Relaxed structures: TaIr5

Films of TaIr5 with (010) faces were cut to different thicknesses. Each has the bulk's composition, and bare surfaces. The in-plane lattice was held at the bulk's, and all atoms relaxed.

TaIr5 (Cmmm), relaxed in vdW-DF2 (VASP):
{"group": "Cmmm", "cell": {"a": 4.016, "b": 12.038, "c": 4.026}, "sites": [["Ir", "2c", 0, 0.5, 0.5], ["Ir", "4i", 0, 0.3393, 0], ["Ir", "4j", 0, 0.168, 0.5], ["Ta", "2a", 0, 0, 0]]}

TaIr5 (Cmmm), relaxed in LDA (SIESTA):
{"group": "Cmmm", "cell": {"a": 3.85, "b": 11.53, "c": 3.852}, "sites": [["Ir", "2c", 0, 0.5, 0.5], ["Ir", "4i", 0, 0.3374, 0], ["Ir", "4j", 0, 0.1682, 0.5], ["Ta", "2a", 0, 0, 0]]}

The (010) surface of TaIr5 (Cmmm), 5.8 Å film, relaxed in r2SCAN (our DFT code):
6
Lattice="3.8912 0 0 0 3.8832 0 0 0 16.9089" pbc="T T F"
Ir 0 0 6.624
Ir 1.946 1.942 6.624
Ir 1.946 0 8.454
Ta 0 1.942 8.454
Ir 0 0 10.285
Ir 1.946 1.942 10.285

The (010) surface of TaIr5 (Cmmm), 5.8 Å film, relaxed in PBEsol (our DFT code):
6
Lattice="3.8721 0 0 0 3.8693 0 0 0 16.9089" pbc="T T F"
Ir 0 0 6.624
Ir 1.936 1.935 6.624
Ir 1.936 0 8.454
Ta 0 1.935 8.454
Ir 0 0 10.285
Ir 1.936 1.935 10.285

The (010) surface of TaIr5 (Cmmm), 5.8 Å film, relaxed in vdW-DF2 (VASP):
6
Lattice="4.0258 0 0 0 4.016 0 0 0 16.9089" pbc="T T F"
Ir 0 0 6.564
Ir 2.013 2.008 6.563
Ir 2.013 0 8.454
Ta 0 2.008 8.454
Ir 0 0 10.345
Ir 2.013 2.008 10.345

The (010) surface of TaIr5 (Cmmm), 5.8 Å film, relaxed in LDA (SIESTA):
6
Lattice="3.8524 0 0 0 3.8501 0 0 0 16.9089" pbc="T T F"
Ir 0 0 6.639
Ir 1.926 1.925 6.639
Ir 1.926 0 8.454
Ta 0 1.925 8.454
Ir 0 0 10.27
Ir 1.926 1.925 10.27

The (010) surface of TaIr5 (Cmmm), 11.6 Å film, relaxed in r2SCAN (our DFT code):
12
Lattice="3.8912 0 0 0 3.8832 0 0 0 22.709" pbc="T T F"
Ir 0 0 6.607
Ir 1.946 1.942 6.611
Ta 0 1.942 8.383
Ir 1.946 0 8.467
Ir 0 0 10.348
Ir 1.946 1.942 10.411
Ir 1.946 0 12.298
Ir 0 1.942 12.361
Ir 1.946 1.942 14.242
Ta 0 0 14.326
Ir 1.946 0 16.098
Ir 0 1.942 16.102

The (010) surface of TaIr5 (Cmmm), 11.6 Å film, relaxed in PBEsol (our DFT code):
12
Lattice="3.8721 0 0 0 3.8693 0 0 0 22.709" pbc="T T F"
Ir 0 0 6.619
Ir 1.936 1.935 6.621
Ta 0 1.935 8.392
Ir 1.936 0 8.477
Ir 0 0 10.36
Ir 1.936 1.935 10.412
Ir 1.936 0 12.297
Ir 0 1.935 12.349
Ir 1.936 1.935 14.232
Ta 0 0 14.317
Ir 1.936 0 16.088
Ir 0 1.935 16.09

The (010) surface of TaIr5 (Cmmm), 11.6 Å film, relaxed in vdW-DF2 (VASP):
12
Lattice="4.0258 0 0 0 4.016 0 0 0 22.709" pbc="T T F"
Ir 0 0 6.446
Ir 2.013 2.008 6.45
Ta 0 2.008 8.279
Ir 2.013 0 8.372
Ir 0 0 10.294
Ir 2.013 2.008 10.372
Ir 2.013 0 12.337
Ir 0 2.008 12.415
Ir 2.013 2.008 14.337
Ta 0 0 14.43
Ir 2.013 0 16.259
Ir 0 2.008 16.263

The (010) surface of TaIr5 (Cmmm), 11.6 Å film, relaxed in LDA (SIESTA):
12
Lattice="3.8524 0 0 0 3.8501 0 0 0 22.709" pbc="T T F"
Ir 0 0 6.647
Ir 1.926 1.925 6.649
Ta 0 1.925 8.403
Ir 1.926 0 8.5
Ir 0 0 10.365
Ir 1.926 1.925 10.414
Ir 1.926 0 12.295
Ir 0 1.925 12.344
Ir 1.926 1.925 14.209
Ta 0 0 14.306
Ir 1.926 0 16.06
Ir 0 1.925 16.062

The (010) surface of TaIr5 (Cmmm), 17.4 Å film, relaxed in r2SCAN (our DFT code):
18
Lattice="3.8912 0 0 0 3.8832 0 0 0 28.5091" pbc="T T F"
Ir 0 0 6.599
Ir 1.946 1.942 6.598
Ta 0 1.942 8.378
Ir 1.946 0 8.46
Ir 0 0 10.325
Ir 1.946 1.942 10.408
Ir 1.946 0 12.301
Ir 0 1.942 12.356
Ta 0 0 14.255
Ir 1.946 1.942 14.255
Ir 1.946 0 16.208
Ir 0 1.942 16.153
Ir 1.946 1.942 18.101
Ir 0 0 18.184
Ir 1.946 0 20.049
Ta 0 1.942 20.131
Ir 0 0 21.91
Ir 1.946 1.942 21.911

The (010) surface of TaIr5 (Cmmm), 17.4 Å film, relaxed in PBEsol (our DFT code):
18
Lattice="3.8721 0 0 0 3.8693 0 0 0 28.5091" pbc="T T F"
Ir 0 0 6.621
Ir 1.936 1.935 6.619
Ta 0 1.935 8.397
Ir 1.936 0 8.481
Ir 0 0 10.346
Ir 1.936 1.935 10.419
Ir 1.936 0 12.309
Ir 0 1.935 12.355
Ta 0 0 14.255
Ir 1.936 1.935 14.255
Ir 1.936 0 16.201
Ir 0 1.935 16.154
Ir 1.936 1.935 18.09
Ir 0 0 18.163
Ir 1.936 0 20.029
Ta 0 1.935 20.112
Ir 0 0 21.888
Ir 1.936 1.935 21.89

The (010) surface of TaIr5 (Cmmm), 17.4 Å film, relaxed in vdW-DF2 (VASP):
18
Lattice="4.0258 0 0 0 4.016 0 0 0 28.5091" pbc="T T F"
Ir 0 0 6.337
Ir 2.013 2.008 6.336
Ta 0 2.008 8.174
Ir 2.013 0 8.263
Ir 0 0 10.171
Ir 2.013 2.008 10.267
Ir 2.013 0 12.241
Ir 0 2.008 12.311
Ta 0 0 14.255
Ir 2.013 2.008 14.255
Ir 0 2.008 16.198
Ir 2.013 0 16.268
Ir 2.013 2.008 18.243
Ir 0 0 18.338
Ir 2.013 0 20.246
Ta 0 2.008 20.335
Ir 0 0 22.172
Ir 2.013 2.008 22.173

The (010) surface of TaIr5 (Cmmm), 17.4 Å film, relaxed in LDA (SIESTA):
18
Lattice="3.8524 0 0 0 3.8501 0 0 0 28.5091" pbc="T T F"
Ir 0 0 6.665
Ir 1.926 1.925 6.664
Ta 0 1.925 8.424
Ir 1.926 0 8.518
Ir 0 0 10.367
Ir 1.926 1.925 10.438
Ir 1.926 0 12.323
Ir 0 1.925 12.368
Ta 0 0 14.255
Ir 1.926 1.925 14.255
Ir 0 1.925 16.141
Ir 1.926 0 16.186
Ir 0 0 18.142
Ir 1.926 1.925 18.071
Ir 1.926 0 19.991
Ta 0 1.925 20.085
Ir 0 0 21.844
Ir 1.926 1.925 21.845
